Relaxed structures: Cr

The amount of Ti in Cr was varied, by putting it in place of one Cr atom in cells of 32, 16 and 8 atoms. In each cell the atoms and the lattice relaxed.

Cr (Im-3m), relaxed in PBE (VASP):
{"group": "Im-3m", "cell": {"a": 2.836}, "sites": [["Cr", "2a", 0, 0, 0]]}

Ti substituting for Cr in Cr (Im-3m), 3.12% Ti, relaxed in PBEsol (Quantum ESPRESSO):
{"group": "Fm-3m", "cell": {"a": 11.295}, "sites": [["Cr", "4b", 0, 0, 0.5], ["Cr", "8c", 0.25, 0.25, 0.25], ["Cr", "24d", 0, 0.25, 0.25], ["Cr", "24e", 0, 0, 0.2517], ["Cr", "32f", 0.1243, 0.1243, 0.3757], ["Cr", "32f", 0.1273, 0.1273, 0.1273], ["Ti", "4a", 0, 0, 0]]}

Ti substituting for Cr in Cr (Im-3m), 3.12% Ti, relaxed in PBE (VASP):
{"group": "Fm-3m", "cell": {"a": 11.385}, "sites": [["Cr", "4b", 0, 0, 0.5], ["Cr", "8c", 0.25, 0.25, 0.25], ["Cr", "24d", 0, 0.25, 0.25], ["Cr", "24e", 0, 0, 0.2518], ["Cr", "32f", 0.1242, 0.1242, 0.3758], ["Cr", "32f", 0.1276, 0.1276, 0.1276], ["Ti", "4a", 0, 0, 0]]}

Ti substituting for Cr in Cr (Im-3m), 3.12% Ti, relaxed in r2SCAN (VASP):
{"group": "Fm-3m", "cell": {"a": 11.322}, "sites": [["Cr", "4b", 0, 0, 0.5], ["Cr", "8c", 0.25, 0.25, 0.25], ["Cr", "24d", 0, 0.25, 0.25], ["Cr", "24e", 0, 0, 0.2518], ["Cr", "32f", 0.1242, 0.1242, 0.3758], ["Cr", "32f", 0.1278, 0.1278, 0.1278], ["Ti", "4a", 0, 0, 0]]}

Ti substituting for Cr in Cr (Im-3m), 6.25% Ti, relaxed in PBEsol (Quantum ESPRESSO):
{"group": "Pm-3m", "cell": {"a": 5.665}, "sites": [["Cr", "1b", 0.5, 0.5, 0.5], ["Cr", "3c", 0, 0.5, 0.5], ["Cr", "3d", 0, 0, 0.5], ["Cr", "8g", 0.2531, 0.2531, 0.2531], ["Ti", "1a", 0, 0, 0]]}

Ti substituting for Cr in Cr (Im-3m), 6.25% Ti, relaxed in PBE (VASP):
{"group": "Pm-3m", "cell": {"a": 5.713}, "sites": [["Cr", "1b", 0.5, 0.5, 0.5], ["Cr", "3c", 0, 0.5, 0.5], ["Cr", "3d", 0, 0, 0.5], ["Cr", "8g", 0.2534, 0.2534, 0.2534], ["Ti", "1a", 0, 0, 0]]}

Ti substituting for Cr in Cr (Im-3m), 6.25% Ti, relaxed in r2SCAN (VASP):
{"group": "Pm-3m", "cell": {"a": 5.681}, "sites": [["Cr", "1b", 0.5, 0.5, 0.5], ["Cr", "3c", 0, 0.5, 0.5], ["Cr", "3d", 0, 0, 0.5], ["Cr", "8g", 0.2537, 0.2537, 0.2537], ["Ti", "1a", 0, 0, 0]]}

Ti substituting for Cr in Cr (Im-3m), 12.5% Ti, relaxed in PBEsol (Quantum ESPRESSO):
{"group": "Im-3m", "cell": {"a": 5.704}, "sites": [["Cr", "6b", 0, 0, 0.5], ["Cr", "8c", 0.25, 0.25, 0.25], ["Ti", "2a", 0, 0, 0]]}

Ti substituting for Cr in Cr (Im-3m), 12.5% Ti, relaxed in PBE (VASP):
{"group": "Im-3m", "cell": {"a": 5.755}, "sites": [["Cr", "6b", 0, 0, 0.5], ["Cr", "8c", 0.25, 0.25, 0.25], ["Ti", "2a", 0, 0, 0]]}

Ti substituting for Cr in Cr (Im-3m), 12.5% Ti, relaxed in r2SCAN (VASP):
{"group": "Im-3m", "cell": {"a": 5.724}, "sites": [["Cr", "6b", 0, 0, 0.5], ["Cr", "8c", 0.25, 0.25, 0.25], ["Ti", "2a", 0, 0, 0]]}
